Relaxed structures: MgCdZn3Se5

One point defect at a time was put into MgCdZn3Se5: Cd-on-Zn antisite (site 2 of 3); Se vacancy (site 2 of 5); Se vacancy (site 5 of 5). The perfect cell has 30 atoms. Its lattice was held, and the atoms relaxed.

A neutral Cd-on-Zn antisite (site 2 of 3) in MgCdZn3Se5 (Imm2), 30-atom cell, relaxed in r2SCAN (VASP):
30
Lattice="4.0966 4.0962 0 4.0966 -8.1924 0 -2.0483 -2.0481 -14.6395" pbc="T T T"
Se 2.053 -8.197 -13.009
Se 2.048 -4.096 -13.014
Se 2.044 0.005 -13.009
Zn 2.052 -6.146 -11.658
Zn 2.044 -2.046 -11.658
Zn 2.048 2.048 -11.649
Se 4.101 -6.128 -10.279
Se -0.005 -2.065 -10.279
Se 4.097 -2.048 -10.3
Mg 4.075 -4.075 -8.765
Mg 0 0 -8.796
Mg 4.118 -0.021 -8.765
Se 6.145 -3.957 -7.305
Se 2.049 -0.139 -7.305
Se 2.048 -4.096 -7.213
Zn 2.015 -6.108 -5.813
Zn 2.081 -2.084 -5.813
Cd 2.048 2.048 -5.839
Se 3.978 -6.143 -4.35
Se 0.118 -2.049 -4.35
Se 4.097 -2.048 -4.414
Zn 4.075 -4.082 -3.018
Zn 0 0 -3.001
Zn 4.119 -0.014 -3.018
Se 6.131 -4.108 -1.669
Se 2.063 0.011 -1.669
Se 2.048 -4.096 -1.636
Cd 6.15 -2.063 -0.013
Cd 2.043 -2.033 -0.013
Cd 2.048 2.048 -0.014

A neutral Cd-on-Zn antisite (site 2 of 3) in MgCdZn3Se5 (Imm2), 30-atom cell, relaxed in PBEsol (VASP):
30
Lattice="4.0793 4.0789 0 4.0793 -8.1577 0 -2.0397 -2.0394 -14.5643" pbc="T T T"
Se 2.044 -8.162 -12.956
Se 2.04 -4.079 -12.96
Se 2.035 0.004 -12.956
Zn 2.043 -6.12 -11.612
Zn 2.036 -2.038 -11.612
Zn 2.04 2.039 -11.606
Se 4.079 -2.039 -10.265
Se 4.083 -6.1 -10.247
Se -0.004 -2.058 -10.247
Mg 0 0 -8.756
Mg 4.052 -4.059 -8.718
Mg 4.107 -0.02 -8.718
Se 6.119 -3.94 -7.252
Se 2.04 -0.139 -7.252
Se 2.04 -4.079 -7.149
Zn 2.007 -6.089 -5.765
Zn 2.072 -2.069 -5.765
Cd 2.04 2.039 -5.807
Se 4.079 -2.039 -4.377
Se 3.969 -6.118 -4.321
Se 4.19 2.039 -4.321
Zn 4.058 -4.066 -2.995
Zn 0 0 -2.978
Zn 4.1 -0.013 -2.995
Se 6.105 -4.089 -1.655
Se 2.053 0.01 -1.655
Se 2.04 -4.079 -1.623
Cd 6.124 -2.055 -0.018
Cd 2.035 -2.024 -0.018
Cd 2.04 2.039 -0.019

A neutral Se vacancy (site 2 of 5) in MgCdZn3Se5 (Imm2), 30-atom cell, relaxed in r2SCAN (VASP):
29
Lattice="4.0966 4.0962 0 4.0966 -8.1924 0 -2.0483 -2.0481 -14.6395" pbc="T T T"
Cd 3.926 -4.026 -14.593
Cd -0.057 -4.101 -14.528
Se 2.003 -8.16 -13.026
Se 1.947 -0.134 -12.854
Se 1.945 -3.97 -12.815
Zn 5.601 -6.159 -11.998
Zn 1.902 -6.106 -11.61
Zn 1.49 -2.082 -10.937
Se 4.009 -6.206 -10.21
Se 4.016 -1.986 -10.197
Mg 0.182 -3.905 -8.871
Mg 0.201 -0.277 -8.934
Mg 4.195 -4.066 -8.723
Se 6.328 -4.138 -7.316
Se 2.184 0.042 -7.311
Se 2.133 -4.075 -7.213
Zn 2.127 -6.17 -5.884
Zn 2.143 -1.998 -5.861
Zn 2.101 2.056 -5.867
Se 4.153 -6.136 -4.45
Se 4.176 -2.049 -4.459
Se 4.153 2.072 -4.463
Zn 4.129 0.016 -3.072
Zn 4.12 -4.09 -3.039
Zn 0.016 0.014 -3.042
Se 2.068 -0.047 -1.667
Se 2.054 -4.056 -1.649
Se 6.152 -4.058 -1.629
Cd 2.07 2.016 -0.042

A neutral Se vacancy (site 2 of 5) in MgCdZn3Se5 (Imm2), 30-atom cell, relaxed in PBEsol (VASP):
29
Lattice="4.0793 4.0789 0 4.0793 -8.1577 0 -2.0397 -2.0394 -14.5643" pbc="T T T"
Cd -0.052 -4.08 -14.454
Cd 3.922 -4.012 -14.513
Se 2 -8.121 -12.962
Se 1.94 -3.94 -12.752
Se 1.944 -0.141 -12.787
Zn 5.572 -6.131 -11.929
Zn 1.893 -6.074 -11.553
Zn 1.516 -2.058 -10.935
Se 3.975 -6.184 -10.156
Se 3.985 -1.963 -10.16
Mg 0.183 -3.835 -8.862
Mg 0.207 -0.317 -8.915
Mg 4.178 -4.039 -8.667
Se 6.315 -4.124 -7.266
Se 2.179 0.037 -7.272
Se 2.109 -4.06 -7.167
Zn 2.116 -6.151 -5.848
Zn 2.127 -1.991 -5.828
Zn 2.084 2.037 -5.834
Se 4.132 -6.114 -4.419
Se 4.155 -2.045 -4.427
Se 4.13 2.059 -4.433
Zn 4.099 -4.078 -3.016
Zn 0.008 0.008 -3.02
Zn 4.115 0.012 -3.047
Se 2.058 -0.048 -1.651
Se 2.045 -4.039 -1.628
Se 6.123 -4.042 -1.608
Cd 2.064 2.006 -0.038

A neutral Se vacancy (site 5 of 5) in MgCdZn3Se5 (Imm2), 30-atom cell, relaxed in r2SCAN (VASP):
29
Lattice="4.0966 4.0962 0 4.0966 -8.1924 0 -2.0483 -2.0481 -14.6395" pbc="T T T"
Cd 0.014 -4.061 -14.621
Se 2.144 -4.093 -13.064
Se 2.102 -8.176 -13.026
Se 2.04 0.038 -13.005
Zn 2.078 -2.034 -11.669
Zn 2.055 -6.116 -11.645
Zn 6.143 -6.1 -11.612
Se 0.024 -2.038 -10.264
Se 4.082 -6.048 -10.208
Se 4.101 -1.975 -10.243
Mg 4.105 -8.165 -8.767
Mg 3.953 -3.971 -8.651
Mg 4.099 0.056 -8.654
Se 6.118 -3.959 -7.245
Se 2.013 0.023 -7.162
Se 1.947 -3.87 -7
Zn 5.668 -6.045 -6.168
Zn 1.996 -6.006 -5.772
Zn 1.555 -1.793 -5.312
Se 4.059 -6.22 -4.424
Se 4.035 -2.09 -4.437
Zn 0.278 -0.535 -3.586
Zn 4.229 -4.159 -3.091
Zn 4.198 -0.489 -2.683
Se 6.382 -4.206 -1.902
Se 2.062 -0.026 -1.733
Se 2.189 -4.114 -1.631
Cd 6.264 -2.219 -0.126
Cd 2.083 2.071 -0.104

A neutral Se vacancy (site 5 of 5) in MgCdZn3Se5 (Imm2), 30-atom cell, relaxed in PBEsol (VASP):
29
Lattice="4.0793 4.0789 0 4.0793 -8.1577 0 -2.0397 -2.0394 -14.5643" pbc="T T T"
Cd 0.016 -4.035 -14.553
Se 2.096 -8.146 -12.974
Se 2.142 -4.085 -13.018
Se 2.035 0.031 -12.951
Zn 2.056 -6.095 -11.6
Zn 6.124 -6.081 -11.567
Zn 2.084 -2.039 -11.629
Se 4.071 -6.023 -10.173
Se 0.035 -2.039 -10.235
Se 4.093 -1.971 -10.208
Mg 4.093 -8.137 -8.724
Mg 3.928 -3.956 -8.599
Mg 4.082 0.053 -8.605
Se 6.093 -3.935 -7.191
Se 2.004 0.013 -7.096
Se 1.933 -3.831 -6.93
Zn 5.632 -6.016 -6.119
Zn 1.979 -5.973 -5.733
Zn 1.54 -1.784 -5.267
Se 4.025 -6.202 -4.379
Se 4.002 -2.082 -4.413
Zn 0.264 -0.529 -3.553
Zn 4.214 -4.136 -3.073
Zn 4.177 -0.485 -2.66
Se 6.364 -4.186 -1.895
Se 2.038 -0.019 -1.724
Se 2.184 -4.088 -1.619
Cd 6.244 -2.202 -0.139
Cd 2.077 2.067 -0.107
